Relaxed structures: RbKAgP

One point defect at a time was put into RbKAgP: K vacancy; K-on-Rb antisite; Rb-on-Ag antisite. The perfect cell has 32 atoms. Its lattice was held, and the atoms relaxed.

RbKAgP (P21/m), relaxed in r2SCAN+D4:
{"group": "P2_1/m", "cell": {"a": 6.238, "b": 5.981, "c": 6.484, "beta": 104.55}, "sites": [["Ag", "2a", 0, 0, 0], ["K", "2e", 0.1936, 0.75, 0.5189], ["P", "2e", 0.235, 0.25, 0.2595], ["Rb", "2e", 0.4585, 0.25, 0.8125]]}

A neutral K vacancy in RbKAgP (P21/m), 32-atom cell, spin-polarized, relaxed in r2SCAN:
31
Lattice="-4.6545 6.0121 -6.2815 4.6545 6.0121 6.2815 7.8901 0 -6.3307" pbc="T T T"
K 3.586 7.51 -9.305
P 0.501 7.498 -7.932
Rb 4.784 4.509 -7.484
Ag 7.859 3.031 -6.271
Ag 1.561 6.012 -6.305
Ag 7.859 5.987 -6.271
Ag -4.601 6.066 -6.214
Rb 4.674 1.494 -5.146
Rb 4.674 7.524 -5.146
Rb -1.445 7.844 -4.95
P 2.617 4.509 -4.699
P 8.927 10.521 -4.666
P 8.847 4.509 -4.649
K -0.426 4.509 -3.309
K 5.85 4.509 -3.287
K 5.86 10.521 -3.306
K 1.881 1.302 -3.072
K 1.881 7.716 -3.072
K 8.241 7.52 -3.024
P 5.155 7.532 -1.65
P -1.036 1.567 -1.542
Rb 9.926 4.509 -1.485
P -1.036 7.451 -1.542
Rb 3.079 4.509 -1.253
Rb 3.102 10.521 -1.139
Ag 6.334 3.008 -0.159
Ag 6.334 6.01 -0.159
Ag 6.215 9.019 -0.024
Ag 0.053 8.964 0.067
Rb 3.21 7.186 1.332
P 7.474 4.509 1.361

A neutral K vacancy in RbKAgP (P21/m), 32-atom cell, spin-polarized, relaxed in PBEsol:
31
Lattice="-4.6101 5.9546 -6.1859 4.6101 5.9546 6.1859 7.8414 0 -6.254" pbc="T T T"
K 3.558 7.448 -9.171
P 0.498 7.428 -7.817
Rb 4.767 4.466 -7.387
Ag 7.811 3.003 -6.2
Ag 7.811 5.929 -6.2
Ag 1.564 5.957 -6.219
Ag -4.559 6.006 -6.123
Rb 4.64 1.475 -5.084
Rb 4.64 7.457 -5.084
Rb -1.432 7.787 -4.876
P 2.62 4.466 -4.641
P 8.812 4.466 -4.602
P 8.878 10.421 -4.619
K -0.399 4.466 -3.268
K 5.837 4.466 -3.267
K 5.835 10.421 -3.279
K 1.852 1.276 -3.019
K 8.169 7.439 -2.986
K 1.852 7.656 -3.019
P 5.108 7.459 -1.631
P -1.045 1.544 -1.519
Rb 9.854 4.466 -1.486
P -1.045 7.388 -1.519
Rb 3.069 4.466 -1.253
Rb 3.101 10.421 -1.105
Ag 6.283 2.981 -0.16
Ag 6.283 5.951 -0.16
Ag 6.174 8.929 -0.033
Ag 0.051 8.881 0.063
P 7.435 4.466 1.33
Rb 3.178 7.1 1.31

A neutral K vacancy in RbKAgP (P21/m), 32-atom cell, spin-polarized, relaxed in r2SCAN+D4:
31
Lattice="-4.6309 5.9809 -6.2598 4.6309 5.9809 6.2598 7.8441 0 -6.3044" pbc="T T T"
P 4.257 4.486 -10.899
K 3.568 7.471 -9.264
Rb 4.75 4.486 -7.454
Ag 1.549 5.98 -6.282
Ag 7.814 3.014 -6.244
Ag -4.577 6.032 -6.195
Ag 7.814 5.958 -6.244
Rb 4.65 1.489 -5.123
Rb 4.65 7.483 -5.123
Rb -1.434 7.798 -4.933
P 2.606 4.486 -4.671
P 8.801 4.486 -4.62
K -0.426 4.486 -3.302
K 5.809 4.486 -3.278
K 5.828 10.467 -3.297
K 1.874 1.3 -3.058
K 1.874 7.672 -3.058
K 8.199 7.481 -3.004
P 5.12 1.478 -1.653
P 5.12 7.493 -1.653
P -1.037 1.558 -1.544
Rb 9.853 4.486 -1.464
P -1.037 7.413 -1.544
Rb 3.061 4.486 -1.242
Rb 3.078 10.467 -1.15
Ag 6.299 2.993 -0.156
Ag 6.299 5.979 -0.156
Ag 6.18 8.972 -0.022
Ag 0.054 8.92 0.065
Rb 3.197 7.154 1.326
P 7.433 4.486 1.373

A neutral K-on-Rb antisite in RbKAgP (P21/m), 32-atom cell, relaxed in r2SCAN:
32
Lattice="-4.6545 6.0121 -6.2815 4.6545 6.0121 6.2815 7.8901 0 -6.3307" pbc="T T T"
K 3.604 7.531 -9.324
P 0.552 7.507 -7.926
Rb 4.793 4.509 -7.49
Ag 1.605 3.009 -6.302
Ag 7.882 2.998 -6.312
Ag 1.605 6.01 -6.302
Ag 7.882 6.02 -6.312
Ag 7.878 9.03 -6.325
Ag 7.878 12.012 -6.325
Rb 4.708 1.5 -5.141
Rb -1.58 7.506 -5.113
Rb 4.708 7.518 -5.141
P 2.655 4.509 -4.678
P 8.932 4.509 -4.69
P 8.945 10.521 -4.703
K -0.38 4.509 -3.251
K 5.895 4.509 -3.283
K 5.906 10.521 -3.302
K 1.996 1.507 -3.05
K 1.996 7.511 -3.05
K 8.259 7.499 -3.043
P -1.05 1.491 -1.616
P -1.05 7.527 -1.616
P 5.207 7.524 -1.645
Rb 3.182 4.509 -1.181
K 9.498 4.509 -1.211
Rb 3.18 10.521 -1.208
Ag 6.295 3.003 -0.056
Ag 6.295 6.015 -0.056
Rb 3.075 7.525 1.169
P 7.379 4.509 1.532
K 4.29 4.509 3.003

A neutral K-on-Rb antisite in RbKAgP (P21/m), 32-atom cell, relaxed in PBEsol:
32
Lattice="-4.6101 5.9546 -6.1859 4.6101 5.9546 6.1859 7.8414 0 -6.254" pbc="T T T"
K 3.578 7.46 -9.187
P 0.549 7.436 -7.814
Rb 4.78 4.466 -7.389
Ag 7.828 8.942 -6.251
Ag 7.828 11.899 -6.251
Ag 1.605 2.979 -6.216
Ag 7.834 2.971 -6.237
Ag 1.605 5.953 -6.216
Ag 7.834 5.961 -6.237
Rb 4.672 1.484 -5.081
Rb 4.672 7.448 -5.081
Rb -1.57 7.434 -5.044
P 8.897 10.421 -4.655
P 2.659 4.466 -4.618
P 8.888 4.466 -4.642
K 5.87 4.466 -3.264
K 5.883 10.421 -3.276
K -0.355 4.466 -3.22
K 1.972 1.494 -2.993
K 1.972 7.438 -2.993
K 8.189 7.427 -3.001
P -1.053 1.481 -1.592
P -1.053 7.451 -1.592
P 5.159 7.451 -1.628
Rb 3.171 4.466 -1.166
K 9.431 4.466 -1.203
Rb 3.169 10.421 -1.191
Ag 6.246 2.975 -0.061
Ag 6.246 5.957 -0.061
Rb 3.04 7.452 1.142
P 7.332 4.466 1.503
K 4.267 4.466 2.943

A neutral K-on-Rb antisite in RbKAgP (P21/m), 32-atom cell, relaxed in r2SCAN+D4:
32
Lattice="-4.6309 5.9809 -6.2598 4.6309 5.9809 6.2598 7.8441 0 -6.3044" pbc="T T T"
K 3.583 7.491 -9.285
P 0.54 7.468 -7.906
Rb 4.76 4.486 -7.462
Ag 7.836 2.983 -6.285
Ag 1.594 5.978 -6.279
Ag 7.836 5.988 -6.285
Ag 7.832 8.983 -6.299
Ag 7.832 11.95 -6.299
Rb 4.685 1.494 -5.119
Rb -1.568 7.468 -5.092
Rb 4.685 7.477 -5.119
P 2.645 4.486 -4.652
P 8.888 4.486 -4.659
P 8.9 10.467 -4.673
K 5.858 4.486 -3.272
K 5.869 10.467 -3.292
K -0.382 4.486 -3.244
K 1.985 1.498 -3.036
K 1.985 7.473 -3.036
K 8.214 7.461 -3.025
P -1.051 1.484 -1.618
P -1.051 7.488 -1.618
P 5.171 7.484 -1.646
Rb 3.159 4.486 -1.177
K 9.441 4.486 -1.205
Rb 3.157 10.467 -1.203
Ag 6.261 2.988 -0.055
Ag 6.261 5.983 -0.055
Ag 6.225 8.974 -0.019
Rb 3.063 7.484 1.168
P 7.345 4.486 1.537
K 4.266 4.486 2.989

A neutral Rb-on-Ag antisite in RbKAgP (P21/m), 32-atom cell, relaxed in r2SCAN:
32
Lattice="-4.6545 6.0121 -6.2815 4.6545 6.0121 6.2815 7.8901 0 -6.3307" pbc="T T T"
P 4.22 4.569 -10.994
K 3.532 7.519 -9.299
Rb 4.779 4.447 -7.451
Ag 1.558 8.993 -6.294
Ag 7.85 8.994 -6.292
Ag 1.593 3.08 -6.239
Ag 1.533 6.028 -6.237
Ag 7.854 5.984 -6.19
Rb 4.792 1.527 -5.185
Rb 4.678 7.518 -5.097
Rb -1.497 7.508 -4.896
P 2.601 4.555 -4.568
P 8.921 4.601 -4.505
K -0.548 4.517 -3.435
K 2.014 1.316 -3.317
K 5.968 4.519 -3.321
K 5.855 10.529 -3.278
K 8.228 7.498 -3.015
K 1.943 7.56 -2.988
P 11.207 7.262 -1.779
P 5.081 1.496 -1.591
P 5.237 7.618 -1.599
P -1.061 7.42 -1.545
Rb 9.403 4.425 -1.189
Rb 3.494 4.835 -1.18
Rb 3.1 10.532 -1.185
Rb 1.002 2.956 -0.795
Ag 12.4 5.956 -0.095
Ag 6.339 6.062 -0.045
Rb 2.981 7.5 1.232
P 7.272 4.479 1.581
K 4.151 4.504 3.041

A neutral Rb-on-Ag antisite in RbKAgP (P21/m), 32-atom cell, relaxed in PBEsol:
32
Lattice="-4.6101 5.9546 -6.1859 4.6101 5.9546 6.1859 7.8414 0 -6.254" pbc="T T T"
P 4.226 4.523 -10.846
K 3.513 7.446 -9.174
Rb 4.771 4.414 -7.359
Ag 1.592 3.038 -6.164
Ag 1.539 5.967 -6.158
Ag 1.561 8.909 -6.204
Ag 7.806 8.911 -6.217
Ag 7.81 5.949 -6.11
Rb 4.743 1.502 -5.121
Rb 4.641 7.439 -5.036
Rb -1.476 7.456 -4.838
P 2.606 4.503 -4.522
P 8.884 4.588 -4.44
K -0.517 4.487 -3.43
K 1.994 1.304 -3.253
K 5.954 4.477 -3.294
K 5.835 10.421 -3.255
K 8.157 7.432 -2.965
K 1.922 7.482 -2.929
P 11.103 7.178 -1.76
P 5.049 1.48 -1.58
P 5.179 7.528 -1.587
P -1.065 7.356 -1.525
Rb 9.339 4.382 -1.175
Rb 3.465 4.754 -1.186
Rb 3.091 10.432 -1.171
Rb 0.932 2.952 -0.763
Ag 12.312 5.896 -0.106
Ag 6.279 5.992 -0.051
Rb 2.957 7.424 1.209
P 7.227 4.437 1.557
K 4.135 4.469 2.989

A neutral Rb-on-Ag antisite in RbKAgP (P21/m), 32-atom cell, relaxed in r2SCAN+D4:
32
Lattice="-4.6309 5.9809 -6.2598 4.6309 5.9809 6.2598 7.8441 0 -6.3044" pbc="T T T"
P 4.196 4.544 -10.941
K 3.509 7.481 -9.257
Rb 4.745 4.421 -7.42
Ag 7.804 8.945 -6.265
Ag 1.581 3.067 -6.216
Ag 7.808 5.945 -6.169
Ag 1.521 6.001 -6.214
Rb 4.772 1.526 -5.162
Rb 4.654 7.481 -5.076
Rb -1.487 7.456 -4.874
P 2.59 4.535 -4.541
P 8.87 4.568 -4.483
K -0.545 4.482 -3.404
K 2.002 1.311 -3.306
K 5.922 4.496 -3.308
K 5.818 10.481 -3.266
K 1.934 7.524 -2.976
K 8.178 7.461 -3.005
P 11.144 7.228 -1.777
P 5.04 1.493 -1.591
P 5.203 7.585 -1.602
P -1.061 7.381 -1.547
Rb 9.348 4.401 -1.185
Rb 3.465 4.823 -1.169
Rb 3.078 10.478 -1.179
Rb 1.018 2.921 -0.788
Ag 12.328 5.922 -0.089
Ag 6.176 2.97 -0.012
Ag 6.308 6.034 -0.047
Rb 2.97 7.465 1.225
P 7.241 4.458 1.583
K 4.132 4.475 3.024
